Monoclinic Cd2Zn8Se3S5Te2 from first principles

This crystal was derived from CdZn4Se4Te (Imm2; itself made from Zn5Se4Te by substitution) by replacing 62.5% of the Se by S in an ordered pattern.

Structure relaxed by r2SCAN in the program VASP. Also run on that structure: the hybrid HSE06 (VASP).

Computing times, on virtual CPUs of a shared Intel Xeon server
Method | k-points | One run
r2SCAN (VASP) | 4×4×4 | not given
r2SCAN (GPAW) | 4×4×4 | 90 min on 8 CPUs
mBEEF (VASP) | 4×4×4 | not given
mBJ (VASP) | 4×4×4 | not given
PBEsol0 (VASP) | 2×2×2 | not given
HSE06 (VASP) | 2×2×2 | not given
One run is the wall time to compute the 20-atom cell from scratch, at fixed geometry with those k-points, plus any analysis of its bands, orbitals and charges, which differs between methods.

Spin-orbit coupling is left out of the properties listed below, though the crystal holds Te. The formation energy's elemental references include the S8 molecule.

Monoclinic, C2 (No. 5), with a = 5.704 Å, b = 28.608 Å, c = 5.704 Å, β = 90.5°
Zn 4c (0.251, 0.0648, 0.248), 4c (0.244, 0.1532, 0.743), 4c (0.242, 0.2459, 0.258), 4c (0.249, 0.8439, 0.248)
S 2b (0, 0.6095, 1/2), 2a (0, 0.1096, 0), 2b (0, 0.1996, 1/2), 2b (0, 0.3874, 1/2), 2a (0, 0.8881, 0)
Se 2a (0, 0.7000, 0), 2b (0, 0.7952, 1/2), 2a (0, 0.2952, 0)
Cd 4c (0.250, 0.4416, 0.252)
Te 2b (0, 0.0089, 1/2), 2a (0, 0.5080, 0)

Property | Method and value
Band gap (eV) | r2SCAN gives 0.98, HSE06 gives 1.44
Formation energy (eV/atom) | r2SCAN gives −0.792
Volume per atom (Å³) | r2SCAN gives 23.27
Harmonic-mean electron mass (m_e) | r2SCAN gives 0.147

In r2SCAN the gap is indirect; the valence edge is mainly Te p; the conduction edge is mainly Zn s and S s. Local-orbital LDA in the program SIESTA disagrees on the band gap, giving 0.42 eV. PBEsol in the program VASP disagrees on the band gap, giving 0.47 eV.

At 0 K, the machine-learned potential SevenNet-l3i5 finds no imaginary vibration in a supercell of 80 atoms. Its r2SCAN energy of mixing from CdZn4Se4Te and CdZn4S4Te in the Imm2 structure is +7 meV/atom.